Computed properties of Mg2Pb3S5 (I4/mmm)

The starting structure is that of PbS (Fm-3m), with 2/5 of the Pb replaced by Mg in one ordered arrangement.

Method
VASP relaxed the cell in PBE, with PBE PAW potentials (Mg, S, Pb_d), a 450 eV cutoff, Gaussian smearing of 0.02 eV. That geometry also served for r2SCAN (VASP). A copy was also relaxed with the machine-learned potential PET-OMat-S.

Computing times, on virtual CPUs of a shared server
Method | k-points | One run
PBE (VASP) | 6×6×6 | 3.4 min on 1 CPU
r2SCAN (VASP) | 6×6×6 | 4.9 min on 1 CPU
PET-OMat-S | n/a | under 1 s on 1 CPU
One run is the wall time to compute the 10-atom cell from scratch, at fixed geometry with those k-points, plus any analysis of its bands, orbitals and charges, which differs between methods.

A machine-learned potential finds that this structure, once disturbed, distorts and gains at least 20 meV per atom. Spin-orbit coupling is left out of the properties listed below, though the crystal holds Pb. The formation energy's elemental references include the S8 molecule.

Structure
Tetragonal, I4/mmm (No. 139), with a = 4.117 Å, c = 28.285 Å
Mg 4e (0, 0, 0.2046)
S 2b (0, 0, 1/2), 4e (0, 0, 0.1134), 4e (0, 0, 0.2925)
Pb 4e (0, 0, 0.3919), 2a (0, 0, 0)

Mg has 6 S at 2.49 to 2.91 Å; Pb has 6 S at 2.81 to 3.21 Å.

Properties
Property | Method and value
Band gap (eV) | PBE gives 0.76, r2SCAN gives 1.02
Formation energy (eV/atom) | PBE gives −0.807, PET-OMat-S gives −0.811
Volume per atom (Å³) | PBE gives 23.97, PET-OMat-S gives 23.96
Harmonic-mean electron mass (m_e) | PBE gives 0.209
Harmonic-mean hole mass (m_e) | PBE gives 0.25

In PBE the gap is direct; the valence edge is mainly S p and Pb s; the conduction edge is mainly Pb p and S s.

Stability
At 0 K, PET-OMat-S finds it unstable, with imaginary vibration at the zone centre (down to 129i cm⁻¹).